Relaxed structures: KNaLaNbO5

In KNaLaNbO5, one Nb atom in 4 was replaced by Ge, Mo or Sn. All runs used one cell of 36 atoms, in which the atoms and the lattice relaxed.

KNaLaNbO5 (P4/nmm), relaxed in r2SCAN+D3(BJ)-ATM:
{"group": "P4/nmm", "origin": 2, "cell": {"a": 5.78, "c": 8.231}, "sites": [["K", "2a", 0.25, 0.75, 0], ["La", "2b", 0.25, 0.75, 0.5], ["Na", "2c", 0.25, 0.25, 0.7581], ["Nb", "2c", 0.25, 0.25, 0.2522], ["O", "2c", 0.25, 0.25, 0.0298], ["O", "8j", 0.0212, 0.0212, 0.3232]]}

KNaLaNbO5 (P4/nmm), relaxed in CAM-B3LYP:
{"group": "P4/nmm", "origin": 2, "cell": {"a": 5.8, "c": 8.304}, "sites": [["K", "2a", 0.25, 0.75, 0], ["La", "2b", 0.25, 0.75, 0.5], ["Na", "2c", 0.25, 0.25, 0.7609], ["Nb", "2c", 0.25, 0.25, 0.2533], ["O", "2c", 0.25, 0.25, 0.0337], ["O", "8j", 0.023, 0.023, 0.324]]}

Ge substituting for Nb in KNaLaNbO5 (P4/nmm), 1 in 4, spin-polarized, relaxed in r2SCAN:
{"group": "I4mm", "cell": {"a": 8.146, "c": 16.618}, "sites": [["Ge", "2a", 0, 0, 0.1271], ["K", "8c", 0.2389, 0.2389, 0.2395], ["La", "8c", 0.2498, 0.2498, 0.9991], ["Na", "2a", 0, 0, 0.3655], ["Na", "2a", 0, 0, 0.8681], ["Na", "4b", 0, 0.5, 0.1313], ["Nb", "2a", 0, 0, 0.6233], ["Nb", "4b", 0, 0.5, 0.377], ["O", "2a", 0, 0, 0.2324], ["O", "2a", 0, 0, 0.7329], ["O", "4b", 0, 0.5, 0.267], ["O", "8d", 0, 0.2196, 0.0952], ["O", "8d", 0, 0.2303, 0.5878], ["O", "8d", 0, 0.271, 0.413], ["O", "8d", 0, 0.2719, 0.9154]]}

Ge substituting for Nb in KNaLaNbO5 (P4/nmm), 1 in 4, spin-polarized, relaxed in PBEsol:
{"group": "I4mm", "cell": {"a": 8.103, "c": 16.607}, "sites": [["Ge", "2a", 0, 0, 0.1262], ["K", "8c", 0.2386, 0.2386, 0.2387], ["La", "8c", 0.2497, 0.2497, 0.9992], ["Na", "2a", 0, 0, 0.3658], ["Na", "2a", 0, 0, 0.8679], ["Na", "4b", 0, 0.5, 0.1312], ["Nb", "2a", 0, 0, 0.6225], ["Nb", "4b", 0, 0.5, 0.378], ["O", "2a", 0, 0, 0.2323], ["O", "2a", 0, 0, 0.7323], ["O", "4b", 0, 0.5, 0.2677], ["O", "8d", 0, 0.2214, 0.0942], ["O", "8d", 0, 0.2306, 0.5869], ["O", "8d", 0, 0.2706, 0.4143], ["O", "8d", 0, 0.2715, 0.9166]]}

Ge substituting for Nb in KNaLaNbO5 (P4/nmm), 1 in 4, spin-polarized, relaxed in r2SCAN+D3(BJ)-ATM:
{"group": "I4mm", "cell": {"a": 8.124, "c": 16.537}, "sites": [["Ge", "2a", 0, 0, 0.1273], ["K", "8c", 0.2391, 0.2391, 0.24], ["La", "8c", 0.2497, 0.2497, 0.9991], ["Na", "2a", 0, 0, 0.3658], ["Na", "2a", 0, 0, 0.8684], ["Na", "4b", 0, 0.5, 0.131], ["Nb", "2a", 0, 0, 0.6238], ["Nb", "4b", 0, 0.5, 0.3765], ["O", "2a", 0, 0, 0.233], ["O", "2a", 0, 0, 0.7337], ["O", "4b", 0, 0.5, 0.2661], ["O", "8d", 0, 0.22, 0.0954], ["O", "8d", 0, 0.2307, 0.5881], ["O", "8d", 0, 0.2706, 0.4127], ["O", "8d", 0, 0.2714, 0.9149]]}

Ge substituting for Nb in KNaLaNbO5 (P4/nmm), 1 in 4, spin-polarized, relaxed in CAM-B3LYP:
{"group": "I4mm", "cell": {"a": 8.156, "c": 16.681}, "sites": [["Ge", "2a", 0, 0, 0.1277], ["K", "8c", 0.2384, 0.2384, 0.2396], ["La", "8c", 0.2499, 0.2499, 0.4987], ["Na", "2a", 0, 0, 0.3649], ["Na", "2a", 0, 0, 0.8671], ["Na", "4b", 0, 0.5, 0.1324], ["Nb", "2a", 0, 0, 0.6231], ["Nb", "4b", 0, 0.5, 0.3771], ["O", "2a", 0, 0, 0.2322], ["O", "2a", 0, 0, 0.7316], ["O", "4b", 0, 0.5, 0.268], ["O", "8d", 0, 0.2172, 0.0953], ["O", "8d", 0, 0.2289, 0.5875], ["O", "8d", 0, 0.2723, 0.4129], ["O", "8d", 0, 0.2735, 0.9156]]}

Ge substituting for Nb in KNaLaNbO5 (P4/nmm), 1 in 4, spin-polarized, relaxed in HSE06:
{"group": "I4mm", "cell": {"a": 8.144, "c": 16.69}, "sites": [["Ge", "2a", 0, 0, 0.1267], ["K", "8c", 0.2386, 0.2386, 0.239], ["La", "8c", 0.2497, 0.2497, 0.4988], ["Na", "2a", 0, 0, 0.3647], ["Na", "2a", 0, 0, 0.8672], ["Na", "4b", 0, 0.5, 0.1321], ["Nb", "2a", 0, 0, 0.6222], ["Nb", "4b", 0, 0.5, 0.3781], ["O", "2a", 0, 0, 0.2316], ["O", "2a", 0, 0, 0.7308], ["O", "4b", 0, 0.5, 0.2691], ["O", "8d", 0, 0.2183, 0.0947], ["O", "8d", 0, 0.2289, 0.5868], ["O", "8d", 0, 0.2722, 0.4138], ["O", "8d", 0, 0.2734, 0.9164]]}

Mo substituting for Nb in KNaLaNbO5 (P4/nmm), 1 in 4, spin-polarized, relaxed in r2SCAN:
{"group": "I4mm", "cell": {"a": 8.194, "c": 16.496}, "sites": [["K", "8c", 0.2486, 0.2486, 0.7475], ["La", "8c", 0.2487, 0.2487, 0.0002], ["Mo", "2a", 0, 0, 0.1276], ["Na", "2a", 0, 0, 0.3729], ["Na", "2a", 0, 0, 0.8709], ["Na", "4b", 0, 0.5, 0.1288], ["Nb", "2a", 0, 0, 0.6232], ["Nb", "4b", 0, 0.5, 0.3762], ["O", "2a", 0, 0, 0.2351], ["O", "2a", 0, 0, 0.7343], ["O", "4b", 0, 0.5, 0.265], ["O", "8d", 0, 0.2258, 0.0889], ["O", "8d", 0, 0.2288, 0.5884], ["O", "8d", 0, 0.2716, 0.912], ["O", "8d", 0, 0.272, 0.4119]]}

Mo substituting for Nb in KNaLaNbO5 (P4/nmm), 1 in 4, spin-polarized, relaxed in PBEsol:
{"group": "I4mm", "cell": {"a": 8.148, "c": 16.475}, "sites": [["K", "8c", 0.2485, 0.2485, 0.747], ["La", "8c", 0.2488, 0.2488, 0.0002], ["Mo", "2a", 0, 0, 0.1268], ["Na", "2a", 0, 0, 0.3731], ["Na", "2a", 0, 0, 0.871], ["Na", "4b", 0, 0.5, 0.1286], ["Nb", "2a", 0, 0, 0.6224], ["Nb", "4b", 0, 0.5, 0.3771], ["O", "2a", 0, 0, 0.2345], ["O", "2a", 0, 0, 0.7338], ["O", "4b", 0, 0.5, 0.2656], ["O", "8d", 0, 0.2261, 0.0881], ["O", "8d", 0, 0.2293, 0.5874], ["O", "8d", 0, 0.2711, 0.9132], ["O", "8d", 0, 0.2716, 0.4131]]}

Mo substituting for Nb in KNaLaNbO5 (P4/nmm), 1 in 4, spin-polarized, relaxed in r2SCAN+D3(BJ)-ATM:
{"group": "I4mm", "cell": {"a": 8.171, "c": 16.414}, "sites": [["K", "8c", 0.2487, 0.2487, 0.7476], ["La", "8c", 0.2487, 0.2487, 0.0002], ["Mo", "2a", 0, 0, 0.128], ["Na", "2a", 0, 0, 0.3733], ["Na", "2a", 0, 0, 0.8712], ["Na", "4b", 0, 0.5, 0.1284], ["Nb", "2a", 0, 0, 0.6236], ["Nb", "4b", 0, 0.5, 0.3758], ["O", "2a", 0, 0, 0.2359], ["O", "2a", 0, 0, 0.7351], ["O", "4b", 0, 0.5, 0.2643], ["O", "8d", 0, 0.2262, 0.0893], ["O", "8d", 0, 0.2293, 0.5887], ["O", "8d", 0, 0.2711, 0.9117], ["O", "8d", 0, 0.2715, 0.4115]]}

Mo substituting for Nb in KNaLaNbO5 (P4/nmm), 1 in 4, spin-polarized, relaxed in CAM-B3LYP:
{"group": "I4mm", "cell": {"a": 8.199, "c": 16.564}, "sites": [["K", "8c", 0.2483, 0.2483, 0.7478], ["La", "8c", 0.2487, 0.2487, 0.0003], ["Mo", "2a", 0, 0, 0.1271], ["Na", "2a", 0, 0, 0.3717], ["Na", "2a", 0, 0, 0.8698], ["Na", "4b", 0, 0.5, 0.1301], ["Nb", "2a", 0, 0, 0.6231], ["Nb", "4b", 0, 0.5, 0.3764], ["O", "2a", 0, 0, 0.2335], ["O", "2a", 0, 0, 0.7332], ["O", "4b", 0, 0.5, 0.2662], ["O", "8d", 0, 0.2245, 0.0886], ["O", "8d", 0, 0.2274, 0.5883], ["O", "8d", 0, 0.2729, 0.912], ["O", "8d", 0, 0.2733, 0.4119]]}

Mo substituting for Nb in KNaLaNbO5 (P4/nmm), 1 in 4, spin-polarized, relaxed in HSE06:
{"group": "I4mm", "cell": {"a": 8.187, "c": 16.567}, "sites": [["K", "8c", 0.2483, 0.2483, 0.7477], ["La", "8c", 0.2487, 0.2487, 0.0003], ["Mo", "2a", 0, 0, 0.1264], ["Na", "2a", 0, 0, 0.3722], ["Na", "2a", 0, 0, 0.8701], ["Na", "4b", 0, 0.5, 0.1297], ["Nb", "2a", 0, 0, 0.6222], ["Nb", "4b", 0, 0.5, 0.3773], ["O", "2a", 0, 0, 0.2328], ["O", "2a", 0, 0, 0.7324], ["O", "4b", 0, 0.5, 0.267], ["O", "8d", 0, 0.2245, 0.088], ["O", "8d", 0, 0.2276, 0.5876], ["O", "8d", 0, 0.2728, 0.9128], ["O", "8d", 0, 0.2732, 0.4127]]}

Sn substituting for Nb in KNaLaNbO5 (P4/nmm), 1 in 4, spin-polarized, relaxed in r2SCAN:
{"group": "I4mm", "cell": {"a": 8.194, "c": 16.738}, "sites": [["K", "8c", 0.243, 0.243, 0.2471], ["La", "8c", 0.2491, 0.2491, 0.0003], ["Na", "2a", 0, 0, 0.3704], ["Na", "2a", 0, 0, 0.8678], ["Na", "4b", 0, 0.5, 0.1315], ["Nb", "2a", 0, 0, 0.6237], ["Nb", "4b", 0, 0.5, 0.3768], ["O", "2a", 0, 0, 0.2397], ["O", "2a", 0, 0, 0.7329], ["O", "4b", 0, 0.5, 0.2675], ["O", "8d", 0, 0.2275, 0.5875], ["O", "8d", 0, 0.2375, 0.0874], ["O", "8d", 0, 0.2714, 0.912], ["O", "8d", 0, 0.2727, 0.4133], ["Sn", "2a", 0, 0, 0.1237]]}

Sn substituting for Nb in KNaLaNbO5 (P4/nmm), 1 in 4, spin-polarized, relaxed in PBEsol:
{"group": "I4mm", "cell": {"a": 8.152, "c": 16.709}, "sites": [["K", "8c", 0.2429, 0.2429, 0.2472], ["La", "8c", 0.2491, 0.2491, 0.0005], ["Na", "2a", 0, 0, 0.3709], ["Na", "2a", 0, 0, 0.868], ["Na", "4b", 0, 0.5, 0.1313], ["Nb", "2a", 0, 0, 0.6227], ["Nb", "4b", 0, 0.5, 0.3777], ["O", "2a", 0, 0, 0.2395], ["O", "2a", 0, 0, 0.7323], ["O", "4b", 0, 0.5, 0.268], ["O", "8d", 0, 0.2279, 0.5862], ["O", "8d", 0, 0.239, 0.0861], ["O", "8d", 0, 0.2711, 0.9131], ["O", "8d", 0, 0.2724, 0.4143], ["Sn", "2a", 0, 0, 0.1228]]}

Sn substituting for Nb in KNaLaNbO5 (P4/nmm), 1 in 4, spin-polarized, relaxed in r2SCAN+D3(BJ)-ATM:
{"group": "I4mm", "cell": {"a": 8.17, "c": 16.658}, "sites": [["K", "8c", 0.2433, 0.2433, 0.2471], ["La", "8c", 0.2492, 0.2492, 0.9999], ["Na", "2a", 0, 0, 0.3708], ["Na", "2a", 0, 0, 0.8681], ["Na", "4b", 0, 0.5, 0.1313], ["Nb", "2a", 0, 0, 0.6241], ["Nb", "4b", 0, 0.5, 0.3764], ["O", "2a", 0, 0, 0.2404], ["O", "2a", 0, 0, 0.7337], ["O", "4b", 0, 0.5, 0.2667], ["O", "8d", 0, 0.228, 0.5879], ["O", "8d", 0, 0.2378, 0.0878], ["O", "8d", 0, 0.2709, 0.9117], ["O", "8d", 0, 0.2722, 0.413], ["Sn", "2a", 0, 0, 0.1242]]}

Sn substituting for Nb in KNaLaNbO5 (P4/nmm), 1 in 4, spin-polarized, relaxed in CAM-B3LYP:
{"group": "I4mm", "cell": {"a": 8.202, "c": 16.844}, "sites": [["K", "8c", 0.2433, 0.2433, 0.2477], ["La", "8c", 0.2482, 0.2482, 0.4975], ["Na", "2a", 0, 0, 0.3695], ["Na", "2a", 0, 0, 0.8667], ["Na", "4b", 0, 0.5, 0.1322], ["Nb", "2a", 0, 0, 0.6215], ["Nb", "4b", 0, 0.5, 0.3771], ["O", "2a", 0, 0, 0.2419], ["O", "2a", 0, 0, 0.7299], ["O", "4b", 0, 0.5, 0.2689], ["O", "8d", 0, 0.2264, 0.5851], ["O", "8d", 0, 0.2327, 0.0903], ["O", "8d", 0, 0.2732, 0.4127], ["O", "8d", 0, 0.2736, 0.9133], ["Sn", "2a", 0, 0, 0.1278]]}

Sn substituting for Nb in KNaLaNbO5 (P4/nmm), 1 in 4, spin-polarized, relaxed in HSE06:
{"group": "I4mm", "cell": {"a": 8.191, "c": 16.849}, "sites": [["K", "8c", 0.2432, 0.2432, 0.2474], ["La", "8c", 0.2481, 0.2481, 0.4976], ["Na", "2a", 0, 0, 0.3697], ["Na", "2a", 0, 0, 0.867], ["Na", "4b", 0, 0.5, 0.132], ["Nb", "2a", 0, 0, 0.6208], ["Nb", "4b", 0, 0.5, 0.3781], ["O", "2a", 0, 0, 0.2408], ["O", "2a", 0, 0, 0.7292], ["O", "4b", 0, 0.5, 0.2699], ["O", "8d", 0, 0.2264, 0.5846], ["O", "8d", 0, 0.234, 0.0895], ["O", "8d", 0, 0.2731, 0.4135], ["O", "8d", 0, 0.2735, 0.914], ["Sn", "2a", 0, 0, 0.1265]]}
